Relaxed structures: TiPdZn2

A uniaxial stress strained TiPdZn2 along [110]. Positive strain is tensile. The atoms and the rest of the lattice relaxed, so that the only stress is the imposed one.

TiPdZn2 (Fm-3m), unstable to distortion according to a learned potential, relaxed in PBEsol (GPAW):
{"group": "Fm-3m", "cell": {"a": 6.085}, "sites": [["Pd", "4b", 0, 0, 0.5], ["Ti", "4a", 0, 0, 0], ["Zn", "8c", 0.25, 0.25, 0.25]]}

TiPdZn2 (Fm-3m), unstable to distortion according to a learned potential, relaxed in PBE (Quantum ESPRESSO):
{"group": "Fm-3m", "cell": {"a": 6.175}, "sites": [["Pd", "4b", 0, 0, 0.5], ["Ti", "4a", 0, 0, 0], ["Zn", "8c", 0.25, 0.25, 0.25]]}

TiPdZn2 (Fm-3m), unstable to distortion according to a learned potential, relaxed in AM05 (SIESTA):
{"group": "Fm-3m", "cell": {"a": 6.048}, "sites": [["Pd", "4b", 0, 0, 0.5], ["Ti", "4a", 0, 0, 0], ["Zn", "8c", 0.25, 0.25, 0.25]]}

TiPdZn2 (Fm-3m), +0.8% uniaxial strain along [110], relaxed in PBEsol (GPAW):
{"group": "Immm", "cell": {"a": 4.318, "b": 4.337, "c": 6.029}, "sites": [["Pd", "2c", 0, 0, 0.5], ["Ti", "2a", 0, 0, 0], ["Zn", "4j", 0, 0.5, 0.2499]]}

TiPdZn2 (Fm-3m), +0.8% uniaxial strain along [110], relaxed in AM05 (SIESTA):
{"group": "Immm", "cell": {"a": 4.29, "b": 4.311, "c": 5.987}, "sites": [["Pd", "2c", 0, 0, 0.5], ["Ti", "2a", 0, 0, 0], ["Zn", "4j", 0, 0.5, 0.2498]]}

TiPdZn2 (Fm-3m), +1.6% uniaxial strain along [110], relaxed in PBEsol (GPAW):
{"group": "Immm", "cell": {"a": 4.334, "b": 4.372, "c": 5.975}, "sites": [["Pd", "2c", 0, 0, 0.5], ["Ti", "2a", 0, 0, 0], ["Zn", "4j", 0, 0.5, 0.2497]]}

TiPdZn2 (Fm-3m), +1.6% uniaxial strain along [110], relaxed in AM05 (SIESTA):
{"group": "Immm", "cell": {"a": 4.3, "b": 4.345, "c": 5.946}, "sites": [["Pd", "2c", 0, 0, 0.5], ["Ti", "2a", 0, 0, 0], ["Zn", "4j", 0, 0.5, 0.2498]]}

TiPdZn2 (Fm-3m), +2.4% uniaxial strain along [110], relaxed in PBEsol (GPAW):
{"group": "Immm", "cell": {"a": 4.349, "b": 4.406, "c": 5.924}, "sites": [["Pd", "2c", 0, 0, 0.5], ["Ti", "2a", 0, 0, 0], ["Zn", "4j", 0, 0.5, 0.2496]]}

TiPdZn2 (Fm-3m), +2.4% uniaxial strain along [110], relaxed in PBE (Quantum ESPRESSO):
{"group": "Immm", "cell": {"a": 4.413, "b": 4.472, "c": 6.005}, "sites": [["Pd", "2c", 0, 0, 0.5], ["Ti", "2a", 0, 0, 0], ["Zn", "4j", 0, 0.5, 0.2496]]}

TiPdZn2 (Fm-3m), +2.4% uniaxial strain along [110], relaxed in AM05 (SIESTA):
{"group": "Immm", "cell": {"a": 4.316, "b": 4.379, "c": 5.9}, "sites": [["Pd", "2c", 0, 0, 0.5], ["Ti", "2a", 0, 0, 0], ["Zn", "4j", 0, 0.5, 0.2496]]}

TiPdZn2 (Fm-3m), +2.4% uniaxial strain along [110], other dimensions held, relaxed in PBEsol (GPAW):
{"group": "Immm", "cell": {"a": 4.303, "b": 4.406, "c": 6.085}, "sites": [["Pd", "2c", 0, 0, 0.5], ["Ti", "2a", 0, 0, 0], ["Zn", "4j", 0, 0.5, 0.2491]]}

TiPdZn2 (Fm-3m), +2.4% uniaxial strain along [110], other dimensions held, relaxed in AM05 (SIESTA):
{"group": "Immm", "cell": {"a": 4.277, "b": 4.379, "c": 6.048}, "sites": [["Pd", "2c", 0, 0, 0.5], ["Ti", "2a", 0, 0, 0], ["Zn", "4j", 0, 0.5, 0.2494]]}
